Relaxed structures: TiGe2

Films of TiGe2 with (100) faces were cut to different thicknesses. Each has the bulk's composition, and bare surfaces. The in-plane lattice was held at the bulk's, and all atoms relaxed.

The (100) surface of TiGe2 (Fddd), 3.7 Å film, relaxed in r2SCAN:
9
Lattice="6.1421 0.0254 0 -0.122 6.141 0 0 0 15.4963" pbc="T T F"
Ge 4.776 1.987 6.543
Ge 1.244 4.179 6.543
Ti 3.071 0.013 6.778
Ti 0 0 7.748
Ge 1.821 1.865 7.748
Ge 4.199 4.301 7.748
Ti -0.061 3.07 8.718
Ge 4.148 1.344 8.953
Ge 1.872 4.822 8.953

The (100) surface of TiGe2 (Fddd), 6.2 Å film, relaxed in r2SCAN:
15
Lattice="6.1421 0.0254 0 -0.122 6.141 0 0 0 17.9927" pbc="T T F"
Ge 5.227 2.083 6.407
Ge 0.793 4.084 6.407
Ti 3.071 0.013 6.705
Ge 1.784 2.01 7.519
Ge 4.236 4.157 7.519
Ti 0 0 7.875
Ge 4.104 1.071 8.996
Ti -0.061 3.07 8.996
Ge 1.916 5.095 8.996
Ti 3.01 3.083 10.118
Ge 1.044 1.251 10.474
Ge 4.976 4.915 10.474
Ti 3.071 0.013 11.287
Ge 5.089 2.218 11.586
Ge 0.931 3.948 11.586

The (100) surface of TiGe2 (Fddd), 8.7 Å film, relaxed in PBEsol:
21
Lattice="6.1023 0.0003 0 -0.1462 6.1005 0 0 0 20.489" pbc="T T F"
Ti 3.051 0 6.616
Ge 4.896 1.891 6.569
Ge 1.06 4.209 6.569
Ge 1.736 1.969 7.437
Ge 4.22 4.132 7.437
Ti 0 0 7.861
Ge 3.98 1.046 8.947
Ge 1.976 5.055 8.947
Ti -0.073 3.05 8.958
Ge 1.012 1.036 10.244
Ti 2.978 3.05 10.244
Ge 4.944 5.065 10.244
Ti 3.051 0 11.531
Ge 5.006 2.097 11.542
Ge 0.95 4.004 11.542
Ti 0 0 12.628
Ge 1.927 1.783 13.052
Ge 4.029 4.318 13.052
Ge 4.183 1.16 13.92
Ti -0.073 3.05 13.873
Ge 1.773 4.94 13.92

The (100) surface of TiGe2 (Fddd), 8.7 Å film, relaxed in r2SCAN:
21
Lattice="6.1421 0.0254 0 -0.122 6.141 0 0 0 20.489" pbc="T T F"
Ti 3.071 0.013 6.618
Ge 4.859 1.898 6.557
Ge 1.161 4.268 6.557
Ge 1.61 1.973 7.225
Ge 4.41 4.193 7.225
Ti 0 0 7.85
Ge 3.999 1.063 8.931
Ti -0.061 3.07 8.947
Ge 2.021 5.104 8.931
Ge 1.025 1.05 10.244
Ti 3.01 3.083 10.244
Ge 4.995 5.116 10.244
Ti 3.071 0.013 11.542
Ge 5.054 2.143 11.558
Ge 0.966 4.024 11.558
Ti 0 0 12.639
Ge 1.934 1.657 13.264
Ge 4.086 4.509 13.264
Ge 4.239 1.263 13.932
Ti -0.061 3.07 13.871
Ge 1.781 4.903 13.932

The (100) surface of TiGe2 (Fddd), 11.2 Å film, relaxed in PBEsol:
27
Lattice="6.1023 0.0003 0 -0.1462 6.1005 0 0 0 22.9853" pbc="T T F"
Ge 5.124 1.989 6.461
Ge 0.832 4.112 6.461
Ti 3.051 0 6.662
Ge 1.771 2.007 7.496
Ge 4.185 4.094 7.496
Ti 0 0 7.844
Ge 4.013 1.087 8.917
Ge 1.943 5.014 8.917
Ti -0.073 3.05 9.025
Ge 1.044 1.018 10.192
Ti 2.978 3.05 10.238
Ge 4.912 5.083 10.192
Ti 3.051 0 11.493
Ge 5.035 2.032 11.493
Ge 0.921 4.069 11.493
Ti 0 0 12.747
Ge 1.986 1.982 12.793
Ge 3.97 4.119 12.793
Ti -0.073 3.05 13.961
Ge 4.115 0.988 14.068
Ge 1.841 5.113 14.068
Ti 2.978 3.05 15.142
Ge 1.014 1.232 15.489
Ge 4.942 4.869 15.489
Ti 3.051 0 16.323
Ge 4.99 2.12 16.525
Ge 0.967 3.981 16.525

The (100) surface of TiGe2 (Fddd), 11.2 Å film, relaxed in r2SCAN:
27
Lattice="6.1421 0.0254 0 -0.122 6.141 0 0 0 22.9853" pbc="T T F"
Ge 4.869 1.895 6.508
Ge 1.151 4.271 6.508
Ti 3.071 0.013 6.649
Ge 1.503 1.952 7.017
Ge 4.518 4.214 7.017
Ti 0 0 7.814
Ge 3.995 1.12 8.917
Ti -0.061 3.07 8.916
Ge 2.025 5.046 8.917
Ge 1.068 1.065 10.145
Ge 4.952 5.101 10.145
Ti 3.01 3.083 10.323
Ti 3.071 0.013 11.493
Ge 5.082 2.073 11.493
Ge 0.938 4.094 11.493
Ti 0 0 12.662
Ge 1.971 1.99 12.841
Ge 4.049 4.176 12.841
Ge 4.156 0.963 14.069
Ti -0.061 3.07 14.069
Ge 1.864 5.203 14.069
Ti 3.01 3.083 15.171
Ge 1.094 1.534 15.968
Ge 4.926 4.632 15.968
Ti 3.071 0.013 16.336
Ge 4.91 1.855 16.477
Ge 1.111 4.311 16.477
